Relaxed structures: CuO

A uniaxial stress strained CuO along [001]. Positive strain is tensile. The atoms and the rest of the lattice relaxed, so that the only stress is the imposed one.

CuO (P42/mmc), -2.4% uniaxial strain along [001], relaxed in r2SCAN (our DFT code):
{"group": "P4_2/mmc", "cell": {"a": 2.925, "c": 5.003}, "sites": [["Cu", "2d", 0, 0.5, 0.5], ["O", "2f", 0.5, 0.5, 0.25]]}

CuO (P42/mmc), -2.4% uniaxial strain along [001], relaxed in PBEsol (our DFT code):
{"group": "P4_2/mmc", "cell": {"a": 2.927, "c": 4.97}, "sites": [["Cu", "2d", 0, 0.5, 0.5], ["O", "2f", 0.5, 0.5, 0.25]]}

CuO (P42/mmc), -2.4% uniaxial strain along [001], relaxed in LDA (VASP):
{"group": "P4_2/mmc", "cell": {"a": 2.893, "c": 4.938}, "sites": [["Cu", "2d", 0, 0.5, 0.5], ["O", "2f", 0.5, 0.5, 0.25]]}

CuO (P42/mmc), -1.2% uniaxial strain along [001], relaxed in r2SCAN (our DFT code):
{"group": "P4_2/mmc", "cell": {"a": 2.909, "c": 5.064}, "sites": [["Cu", "2d", 0, 0.5, 0.5], ["O", "2f", 0.5, 0.5, 0.25]]}

CuO (P42/mmc), -1.2% uniaxial strain along [001], relaxed in PBEsol (our DFT code):
{"group": "P4_2/mmc", "cell": {"a": 2.91, "c": 5.031}, "sites": [["Cu", "2d", 0, 0.5, 0.5], ["O", "2f", 0.5, 0.5, 0.25]]}

CuO (P42/mmc), -1.2% uniaxial strain along [001], relaxed in LDA (VASP):
{"group": "P4_2/mmc", "cell": {"a": 2.876, "c": 4.999}, "sites": [["Cu", "2d", 0, 0.5, 0.5], ["O", "2f", 0.5, 0.5, 0.25]]}

CuO (P42/mmc), +1.2% uniaxial strain along [001], relaxed in r2SCAN (our DFT code):
{"group": "P4_2/mmc", "cell": {"a": 2.878, "c": 5.187}, "sites": [["Cu", "2c", 0, 0.5, 0], ["O", "2e", 0, 0, 0.25]]}

CuO (P42/mmc), +1.2% uniaxial strain along [001], relaxed in PBEsol (our DFT code):
{"group": "P4_2/mmc", "cell": {"a": 2.878, "c": 5.153}, "sites": [["Cu", "2d", 0, 0.5, 0.5], ["O", "2f", 0.5, 0.5, 0.25]]}

CuO (P42/mmc), +1.2% uniaxial strain along [001], relaxed in LDA (VASP):
{"group": "P4_2/mmc", "cell": {"a": 2.842, "c": 5.12}, "sites": [["Cu", "2c", 0, 0.5, 0], ["O", "2e", 0, 0, 0.25]]}

CuO (P42/mmc), +2.4% uniaxial strain along [001], relaxed in r2SCAN (our DFT code):
{"group": "P4_2/mmc", "cell": {"a": 2.863, "c": 5.249}, "sites": [["Cu", "2c", 0, 0.5, 0], ["O", "2e", 0, 0, 0.25]]}

CuO (P42/mmc), +2.4% uniaxial strain along [001], relaxed in PBEsol (our DFT code):
{"group": "P4_2/mmc", "cell": {"a": 2.862, "c": 5.214}, "sites": [["Cu", "2d", 0, 0.5, 0.5], ["O", "2f", 0.5, 0.5, 0.25]]}

CuO (P42/mmc), +2.4% uniaxial strain along [001], relaxed in LDA (VASP):
{"group": "P4_2/mmc", "cell": {"a": 2.826, "c": 5.181}, "sites": [["Cu", "2c", 0, 0.5, 0], ["O", "2e", 0, 0, 0.25]]}

CuO (P42/mmc), +2.4% uniaxial strain along [001], other dimensions held, relaxed in r2SCAN (our DFT code):
{"group": "P4_2/mmc", "cell": {"a": 2.894, "c": 5.249}, "sites": [["Cu", "2c", 0, 0.5, 0], ["O", "2e", 0, 0, 0.25]]}

CuO (P42/mmc), +2.4% uniaxial strain along [001], other dimensions held, relaxed in PBEsol (our DFT code):
{"group": "P4_2/mmc", "cell": {"a": 2.894, "c": 5.214}, "sites": [["Cu", "2c", 0, 0.5, 0], ["O", "2e", 0, 0, 0.25]]}

CuO (P42/mmc), +2.4% uniaxial strain along [001], other dimensions held, relaxed in LDA (VASP):
{"group": "P4_2/mmc", "cell": {"a": 2.859, "c": 5.181}, "sites": [["Cu", "2c", 0, 0.5, 0], ["O", "2e", 0, 0, 0.25]]}
